Relaxed structures: BaMnAs

In BaMnAs, every Ba atom was replaced by Ca, Sr, Cs or La. Each began in the structure of BaMnAs, and the atoms and the lattice relaxed within its symmetry.

BaMnAs (P4/nmm), spin-polarized, relaxed in rVV10 (our DFT code):
{"group": "P4/nmm", "origin": 2, "cell": {"a": 3.979, "c": 10.253}, "sites": [["As", "2c", 0.25, 0.25, 0.1412], ["Ba", "2c", 0.25, 0.25, 0.6979], ["Mn", "2a", 0.25, 0.75, 0]]}

BaMnAs (P4/nmm), spin-polarized, relaxed in BEEF-vdW (VASP):
{"group": "P4/nmm", "origin": 2, "cell": {"a": 3.981, "c": 10.353}, "sites": [["As", "2c", 0.25, 0.25, 0.1406], ["Ba", "2c", 0.25, 0.25, 0.7036], ["Mn", "2a", 0.25, 0.75, 0]]}

BaMnAs (P4/nmm), spin-polarized, relaxed in r2SCAN+D3(BJ) (our DFT code) (doubtful):
{"group": "P4/nmm", "origin": 2, "cell": {"a": 4.216, "c": 10.053}, "sites": [["As", "2c", 0.25, 0.25, 0.1569], ["Ba", "2c", 0.25, 0.25, 0.7016], ["Mn", "2a", 0.25, 0.75, 0]]}

BaMnAs (P4/nmm), spin-polarized, relaxed in HSE06+D3(BJ) (our DFT code) (doubtful):
{"group": "P4/nmm", "origin": 2, "cell": {"a": 4.206, "c": 9.656}, "sites": [["As", "2c", 0.25, 0.25, 0.1659], ["Ba", "2c", 0.25, 0.25, 0.6928], ["Mn", "2a", 0.25, 0.75, 0]]}

BaMnAs (P4/nmm), spin-polarized, relaxed in vdW-DF-C09 (SIESTA):
{"group": "P4/nmm", "origin": 2, "cell": {"a": 3.923, "c": 9.842}, "sites": [["As", "2c", 0.25, 0.25, 0.1465], ["Ba", "2c", 0.25, 0.25, 0.6941], ["Mn", "2a", 0.25, 0.75, 0]]}

CaMnAs (P4/nmm), spin-polarized, relaxed in BEEF-vdW (VASP):
{"group": "P4/nmm", "origin": 2, "cell": {"a": 3.95, "c": 7.481}, "sites": [["As", "2c", 0.25, 0.25, 0.208], ["Ca", "2c", 0.25, 0.25, 0.6691], ["Mn", "2a", 0.25, 0.75, 0]]}

CaMnAs (P4/nmm), spin-polarized, relaxed in r2SCAN+D3(BJ) (our DFT code) (doubtful):
{"group": "P4/nmm", "origin": 2, "cell": {"a": 4.075, "c": 7.384}, "sites": [["As", "2c", 0.25, 0.25, 0.2388], ["Ca", "2c", 0.25, 0.25, 0.6605], ["Mn", "2a", 0.25, 0.75, 0]]}

CaMnAs (P4/nmm), spin-polarized, relaxed in HSE06+D3(BJ) (our DFT code) (doubtful):
{"group": "P4/nmm", "origin": 2, "cell": {"a": 4.05, "c": 7.385}, "sites": [["As", "2c", 0.25, 0.25, 0.2434], ["Ca", "2c", 0.25, 0.25, 0.6585], ["Mn", "2a", 0.25, 0.75, 0]]}

SrMnAs (P4/nmm), spin-polarized, not the ground state, relaxed in BEEF-vdW (VASP):
{"group": "P4/nmm", "origin": 2, "cell": {"a": 3.924, "c": 9.482}, "sites": [["As", "2c", 0.25, 0.25, 0.1564], ["Mn", "2a", 0.25, 0.75, 0], ["Sr", "2c", 0.25, 0.25, 0.6936]]}

SrMnAs (P4/nmm), spin-polarized, not the ground state, relaxed in r2SCAN+D3(BJ) (our DFT code) (doubtful):
{"group": "P4/nmm", "origin": 2, "cell": {"a": 4.144, "c": 8.942}, "sites": [["As", "2c", 0.25, 0.25, 0.1818], ["Mn", "2a", 0.25, 0.75, 0], ["Sr", "2c", 0.25, 0.25, 0.6876]]}

SrMnAs (P4/nmm), spin-polarized, not the ground state, relaxed in HSE06+D3(BJ) (our DFT code) (doubtful):
{"group": "P4/nmm", "origin": 2, "cell": {"a": 4.182, "c": 7.798}, "sites": [["As", "2c", 0.25, 0.25, 0.2194], ["Mn", "2a", 0.25, 0.75, 0], ["Sr", "2c", 0.25, 0.25, 0.6605]]}

CsMnAs (P4/nmm), spin-polarized, not the ground state, relaxed in rVV10 (our DFT code):
{"group": "P4/nmm", "origin": 2, "cell": {"a": 3.957, "c": 12.083}, "sites": [["As", "2c", 0.25, 0.25, 0.1166], ["Cs", "2c", 0.25, 0.25, 0.7006], ["Mn", "2a", 0.25, 0.75, 0]]}

CsMnAs (P4/nmm), spin-polarized, not the ground state, relaxed in r2SCAN+D3(BJ) (our DFT code) (doubtful):
{"group": "P4/nmm", "origin": 2, "cell": {"a": 4.411, "c": 12.217}, "sites": [["As", "2c", 0.25, 0.25, 0.1161], ["Cs", "2c", 0.25, 0.25, 0.7287], ["Mn", "2a", 0.25, 0.75, 0]]}

LaMnAs (P4/nmm), spin-polarized, relaxed in rVV10 (our DFT code):
{"group": "P4/nmm", "origin": 2, "cell": {"a": 4.044, "c": 7.823}, "sites": [["As", "2c", 0.25, 0.25, 0.1849], ["La", "2c", 0.25, 0.25, 0.6703], ["Mn", "2a", 0.25, 0.75, 0]]}

LaMnAs (P4/nmm), spin-polarized, relaxed in BEEF-vdW (VASP):
{"group": "P4/nmm", "origin": 2, "cell": {"a": 4.02, "c": 7.908}, "sites": [["As", "2c", 0.25, 0.25, 0.1861], ["La", "2c", 0.25, 0.25, 0.6709], ["Mn", "2a", 0.25, 0.75, 0]]}

LaMnAs (P4/nmm), spin-polarized, relaxed in r2SCAN+D3(BJ) (our DFT code) (doubtful):
{"group": "P4/nmm", "origin": 2, "cell": {"a": 4.133, "c": 7.764}, "sites": [["As", "2c", 0.25, 0.25, 0.215], ["La", "2c", 0.25, 0.25, 0.6568], ["Mn", "2a", 0.25, 0.75, 0]]}

LaMnAs (P4/nmm), spin-polarized, relaxed in HSE06+D3(BJ) (our DFT code) (doubtful):
{"group": "P4/nmm", "origin": 2, "cell": {"a": 4.1, "c": 7.692}, "sites": [["As", "2c", 0.25, 0.25, 0.2225], ["La", "2c", 0.25, 0.25, 0.6516], ["Mn", "2a", 0.25, 0.75, 0]]}

LaMnAs (P4/nmm), spin-polarized, relaxed in vdW-DF-C09 (SIESTA):
{"group": "P4/nmm", "origin": 2, "cell": {"a": 4.028, "c": 7.431}, "sites": [["As", "2c", 0.25, 0.25, 0.1866], ["La", "2c", 0.25, 0.25, 0.6736], ["Mn", "2a", 0.25, 0.75, 0]]}

CaMnAs (P4/nmm), held on the lattice of BaMnAs, spin-polarized, relaxed in rVV10 (our DFT code):
{"group": "P4/nmm", "origin": 2, "cell": {"a": 3.979, "c": 10.253}, "sites": [["As", "2c", 0.25, 0.25, 0.1496], ["Ca", "2c", 0.25, 0.25, 0.7503], ["Mn", "2a", 0.25, 0.75, 0]]}

CaMnAs (P4/nmm), held on the lattice of BaMnAs, spin-polarized, relaxed in r2SCAN+D3(BJ) (our DFT code) (doubtful):
{"group": "P4/nmm", "origin": 2, "cell": {"a": 4.216, "c": 10.054}, "sites": [["As", "2c", 0.25, 0.25, 0.1693], ["Ca", "2c", 0.25, 0.25, 0.7437], ["Mn", "2a", 0.25, 0.75, 0]]}

CaMnAs (P4/nmm), held on the lattice of BaMnAs, spin-polarized, relaxed in HSE06+D3(BJ) (our DFT code) (doubtful):
{"group": "P4/nmm", "origin": 2, "cell": {"a": 4.206, "c": 9.664}, "sites": [["As", "2c", 0.25, 0.25, 0.1788], ["Ca", "2c", 0.25, 0.25, 0.727], ["Mn", "2a", 0.25, 0.75, 0]]}
